Relaxed structures: ZnCdAs4

In ZnCdAs4, a fraction x of the Cd atoms was replaced by Hg. Every composition used one cell of 12 atoms with 2 of these sites, and the atoms and the lattice relaxed.

ZnCdAs4 (F222), relaxed in r2SCAN (VASP):
{"group": "F222", "cell": {"a": 4.551, "b": 10.834, "c": 11.385}, "sites": [["As", "16k", 0.1357, 0.1485, 0.5928], ["Cd", "4c", 0.25, 0.25, 0.25], ["Zn", "4a", 0, 0, 0]]}

ZnCdAs4 (F222), relaxed in SOGGA (VASP):
{"group": "F222", "cell": {"a": 4.489, "b": 10.66, "c": 11.171}, "sites": [["As", "16k", 0.1352, 0.1461, 0.5953], ["Cd", "4c", 0.25, 0.25, 0.25], ["Zn", "4a", 0, 0, 0]]}

Zn2CdHgAs8 (C222), relaxed in PBEsol (VASP):
{"group": "C222", "cell": {"a": 10.731, "b": 11.294, "c": 4.525}, "sites": [["As", "8l", 0.103, 0.3432, 0.1158], ["As", "8l", 0.1034, 0.1547, 0.3849], ["Cd", "2a", 0, 0, 0], ["Hg", "2c", 0, 0.5, 0.5], ["Zn", "4k", 0.25, 0.25, 0.7479]]}

Zn2CdHgAs8 (C222), relaxed in SOGGA (VASP):
{"group": "C222", "cell": {"a": 10.661, "b": 11.208, "c": 4.498}, "sites": [["As", "8l", 0.1036, 0.344, 0.116], ["As", "8l", 0.104, 0.1542, 0.3851], ["Cd", "2a", 0, 0, 0], ["Hg", "2c", 0, 0.5, 0.5], ["Zn", "4k", 0.25, 0.25, 0.7483]]}

ZnHgAs4 (F222), relaxed in r2SCAN (VASP) (doubtful):
{"group": "F222", "cell": {"a": 4.581, "b": 10.848, "c": 11.461}, "sites": [["As", "16k", 0.1353, 0.1488, 0.5916], ["Hg", "4c", 0.25, 0.25, 0.25], ["Zn", "4a", 0, 0, 0]]}

ZnHgAs4 (F222), relaxed in PBEsol (VASP):
{"group": "F222", "cell": {"a": 4.541, "b": 10.735, "c": 11.332}, "sites": [["As", "16k", 0.1343, 0.1469, 0.5937], ["Hg", "4c", 0.25, 0.25, 0.25], ["Zn", "4a", 0, 0, 0]]}

ZnHgAs4 (F222), relaxed in SOGGA (VASP):
{"group": "F222", "cell": {"a": 4.509, "b": 10.668, "c": 11.245}, "sites": [["As", "16k", 0.134, 0.1464, 0.5944], ["Hg", "4c", 0.25, 0.25, 0.25], ["Zn", "4a", 0, 0, 0]]}
